Relaxed structures: LaCu6Si2

One point defect at a time was put into LaCu6Si2: Si vacancy; Cu vacancy (8-fold site). The perfect cell has 36 atoms. Its lattice was held, and the atoms relaxed.

LaCu6Si2 (P4/mmm), relaxed in PBEsol:
{"group": "P4/mmm", "cell": {"a": 4.107, "c": 7.629}, "sites": [["Cu", "1b", 0, 0, 0.5], ["Cu", "1d", 0.5, 0.5, 0.5], ["Cu", "4i", 0, 0.5, 0.3171], ["La", "1a", 0, 0, 0], ["Si", "2h", 0.5, 0.5, 0.1603]]}

A neutral Si vacancy in LaCu6Si2 (P4/mmm), 36-atom cell, relaxed in r2SCAN:
{"group": "I4mm", "cell": {"a": 8.296, "c": 15.282}, "sites": [["Cu", "2a", 0, 0, 0.4955], ["Cu", "2a", 0, 0, 0.9991], ["Cu", "4b", 0, 0.5, 0.0019], ["Cu", "8c", 0.2497, 0.2497, 0.4995], ["Cu", "8d", 0, 0.2463, 0.5918], ["Cu", "8d", 0, 0.2506, 0.4124], ["Cu", "8d", 0, 0.2515, 0.9086], ["Cu", "8d", 0, 0.252, 0.0892], ["La", "8c", 0.2463, 0.2463, 0.2505], ["Si", "2a", 0, 0, 0.1622], ["Si", "2a", 0, 0, 0.6719], ["Si", "2a", 0, 0, 0.8325], ["Si", "4b", 0, 0.5, 0.1682], ["Si", "4b", 0, 0.5, 0.3303]]}

A neutral Si vacancy in LaCu6Si2 (P4/mmm), 36-atom cell, relaxed in PBEsol:
{"group": "I4mm", "cell": {"a": 8.213, "c": 15.259}, "sites": [["Cu", "2a", 0, 0, 0.4974], ["Cu", "2a", 0, 0, 0.9996], ["Cu", "4b", 0, 0.5, 0.0008], ["Cu", "8c", 0.2495, 0.2495, 0.4995], ["Cu", "8d", 0, 0.247, 0.4103], ["Cu", "8d", 0, 0.2474, 0.5926], ["Cu", "8d", 0, 0.2508, 0.9082], ["Cu", "8d", 0, 0.2518, 0.0901], ["La", "8c", 0.2468, 0.2468, 0.2504], ["Si", "2a", 0, 0, 0.1651], ["Si", "2a", 0, 0, 0.6724], ["Si", "2a", 0, 0, 0.8313], ["Si", "4b", 0, 0.5, 0.1693], ["Si", "4b", 0, 0.5, 0.33]]}

A neutral Cu vacancy (8-fold site) in LaCu6Si2 (P4/mmm), 36-atom cell, relaxed in r2SCAN:
{"group": "I4/mmm", "cell": {"a": 8.296, "c": 15.282}, "sites": [["Cu", "2b", 0, 0, 0.5], ["Cu", "4c", 0, 0.5, 0], ["Cu", "8h", 0.246, 0.246, 0.5], ["Cu", "16n", 0, 0.2384, 0.0869], ["Cu", "16n", 0, 0.2502, 0.4087], ["La", "4d", 0, 0.5, 0.25], ["La", "4e", 0, 0, 0.2535], ["Si", "16m", 0.2481, 0.2481, 0.1677]]}

A neutral Cu vacancy (8-fold site) in LaCu6Si2 (P4/mmm), 36-atom cell, relaxed in PBEsol:
{"group": "I4/mmm", "cell": {"a": 8.213, "c": 15.259}, "sites": [["Cu", "2b", 0, 0, 0.5], ["Cu", "4c", 0, 0.5, 0], ["Cu", "8h", 0.2449, 0.2449, 0.5], ["Cu", "16n", 0, 0.2363, 0.0868], ["Cu", "16n", 0, 0.2508, 0.4076], ["La", "4d", 0, 0.5, 0.25], ["La", "4e", 0, 0, 0.2539], ["Si", "16m", 0.2477, 0.2477, 0.1688]]}
